Relaxed structures: Zr5Ge3

The amount of Ta in Zr5Ge3 was varied, by putting it in place of one Zr atom (15-fold site) in cells of 32 and 16 atoms. In each cell the atoms and the lattice relaxed.

Zr5Ge3 (P63/mcm), relaxed in HSE03:
{"group": "P6_3/mcm", "cell": {"a": 8.059, "c": 5.607}, "sites": [["Ge", "6g", 0, 0.3884, 0.75], ["Zr", "4d", "1/3", "2/3", 0], ["Zr", "6g", 0, 0.2541, 0.25]]}

Ta substituting for Zr (15-fold site) in Zr5Ge3 (P63/mcm), 5% Ta, relaxed in r2SCAN:
{"group": "Amm2", "cell": {"a": 11.201, "b": 13.885, "c": 8.097}, "sites": [["Ge", "2a", 0, 0, 0.6112], ["Ge", "2b", 0.5, 0, 0.6116], ["Ge", "4c", 0.2456, 0, 0.3878], ["Ge", "4d", 0, 0.1901, 0.195], ["Ge", "4e", 0.5, 0.1938, 0.1929], ["Ge", "8f", 0.2501, 0.194, 0.8058], ["Ta", "2a", 0, 0, 0.2687], ["Zr", "2b", 0.5, 0, 0.2553], ["Zr", "4c", 0.2511, 0, 0.7423], ["Zr", "4d", 0, 0.126, 0.8739], ["Zr", "4e", 0.5, 0.1268, 0.8727], ["Zr", "8f", 0.1241, 0.1672, 0.5003], ["Zr", "8f", 0.2472, 0.1253, 0.1258], ["Zr", "8f", 0.3744, 0.1667, 0.4991]]}

Ta substituting for Zr (15-fold site) in Zr5Ge3 (P63/mcm), 5% Ta, relaxed in PBEsol:
{"group": "Amm2", "cell": {"a": 11.078, "b": 13.767, "c": 8.029}, "sites": [["Ge", "2a", 0, 0, 0.6106], ["Ge", "2b", 0.5, 0, 0.6106], ["Ge", "4c", 0.246, 0, 0.3886], ["Ge", "4d", 0, 0.1909, 0.1956], ["Ge", "4e", 0.5, 0.1945, 0.1936], ["Ge", "8f", 0.2501, 0.1946, 0.8051], ["Ta", "2a", 0, 0, 0.2675], ["Zr", "2b", 0.5, 0, 0.2546], ["Zr", "4c", 0.251, 0, 0.743], ["Zr", "4d", 0, 0.1255, 0.8747], ["Zr", "4e", 0.5, 0.1262, 0.8734], ["Zr", "8f", 0.1242, 0.1672, 0.5004], ["Zr", "8f", 0.2472, 0.1247, 0.1252], ["Zr", "8f", 0.3745, 0.1668, 0.4991]]}

Ta substituting for Zr (15-fold site) in Zr5Ge3 (P63/mcm), 5% Ta, relaxed in HSE06:
{"group": "Amm2", "cell": {"a": 11.166, "b": 13.851, "c": 8.066}, "sites": [["Ge", "2a", 0, 0, 0.6108], ["Ge", "2b", 0.5, 0, 0.6106], ["Ge", "4c", 0.2539, 0, 0.3886], ["Ge", "4d", 0, 0.1942, 0.1935], ["Ge", "4e", 0.5, 0.1909, 0.1953], ["Ge", "8f", 0.2499, 0.1944, 0.8054], ["Ta", "2b", 0.5, 0, 0.2671], ["Zr", "2a", 0, 0, 0.2549], ["Zr", "4c", 0.249, 0, 0.7428], ["Zr", "4d", 0, 0.1267, 0.8729], ["Zr", "4e", 0.5, 0.1262, 0.874], ["Zr", "8f", 0.1256, 0.1668, 0.4991], ["Zr", "8f", 0.2525, 0.1255, 0.1259], ["Zr", "8f", 0.3759, 0.1671, 0.5002]]}

Ta substituting for Zr (15-fold site) in Zr5Ge3 (P63/mcm), 5% Ta, relaxed in HSE03:
{"group": "Amm2", "cell": {"a": 11.175, "b": 13.859, "c": 8.073}, "sites": [["Ge", "2a", 0, 0, 0.6107], ["Ge", "2b", 0.5, 0, 0.6108], ["Ge", "4c", 0.246, 0, 0.3885], ["Ge", "4d", 0, 0.1908, 0.1953], ["Ge", "4e", 0.5, 0.1942, 0.1934], ["Ge", "8f", 0.2501, 0.1944, 0.8054], ["Ta", "2a", 0, 0, 0.2673], ["Zr", "2b", 0.5, 0, 0.2548], ["Zr", "4c", 0.251, 0, 0.7428], ["Zr", "4d", 0, 0.1261, 0.8741], ["Zr", "4e", 0.5, 0.1266, 0.873], ["Zr", "8f", 0.1241, 0.1671, 0.5002], ["Zr", "8f", 0.2474, 0.1254, 0.1257], ["Zr", "8f", 0.3744, 0.1667, 0.4991]]}

Ta substituting for Zr (15-fold site) in Zr5Ge3 (P63/mcm), 10% Ta, relaxed in r2SCAN:
16
Lattice="0 0 5.58 8.1175 0 0 -4.0588 6.885 0" pbc="T T T"
Zr 4.053 2.304 0.004
Zr -0.006 4.581 0.004
Ta 2.189 0 1.395
Ge 4.956 0 1.395
Zr 7.093 1.728 1.395
Ge 1.574 2.617 1.395
Ge -2.484 4.268 1.395
Zr 3.034 5.157 1.395
Zr 4.053 2.304 2.786
Zr -0.006 4.581 2.786
Ge 3.153 0 4.185
Zr 6.003 0 4.185
Zr 1.01 1.697 4.185
Ge 6.538 2.676 4.185
Ge 2.479 4.209 4.185
Zr -3.049 5.188 4.185

Ta substituting for Zr (15-fold site) in Zr5Ge3 (P63/mcm), 10% Ta, relaxed in PBEsol:
16
Lattice="0 0 5.5207 8.0486 0 0 -4.0243 6.8299 0" pbc="T T T"
Zr 4.019 2.286 0.004
Zr -0.005 4.544 0.004
Ta 2.159 0 1.38
Ge 4.908 0 1.38
Zr 7.039 1.706 1.38
Ge 1.566 2.608 1.38
Ge -2.458 4.222 1.38
Zr 3.014 5.124 1.38
Zr 4.019 2.286 2.757
Zr -0.005 4.544 2.757
Ge 3.131 0 4.141
Zr 5.956 0 4.141
Zr 0.998 1.677 4.141
Ge 6.477 2.662 4.141
Ge 2.452 4.168 4.141
Zr -3.027 5.153 4.141

Ta substituting for Zr (15-fold site) in Zr5Ge3 (P63/mcm), 10% Ta, relaxed in HSE06:
16
Lattice="0 0 5.5642 8.0819 0 0 -4.0409 6.8738 0" pbc="T T T"
Zr 4.035 2.298 0.004
Zr -0.006 4.575 0.004
Ta 2.164 0 1.391
Ge 4.929 0 1.391
Zr 7.064 1.727 1.391
Ge 1.572 2.624 1.391
Ge -2.469 4.25 1.391
Zr 3.023 5.147 1.391
Zr 4.035 2.298 2.778
Zr -0.006 4.575 2.778
Ge 3.144 0 4.173
Zr 5.984 0 4.173
Zr 1.006 1.701 4.173
Ge 6.507 2.676 4.173
Ge 2.466 4.198 4.173
Zr -3.035 5.173 4.173

Ta substituting for Zr (15-fold site) in Zr5Ge3 (P63/mcm), 10% Ta, relaxed in HSE03:
16
Lattice="0 0 5.5689 8.0897 0 0 -4.0448 6.8766 0" pbc="T T T"
Zr 4.039 2.3 0.004
Zr -0.006 4.577 0.004
Ta 2.168 0 1.392
Ge 4.934 0 1.392
Zr 7.071 1.726 1.392
Ge 1.573 2.624 1.392
Ge -2.472 4.253 1.392
Zr 3.026 5.151 1.392
Zr 4.039 2.3 2.781
Zr -0.006 4.577 2.781
Ge 3.147 0 4.177
Zr 5.989 0 4.177
Zr 1.006 1.699 4.177
Ge 6.513 2.677 4.177
Ge 2.468 4.2 4.177
Zr -3.039 5.178 4.177
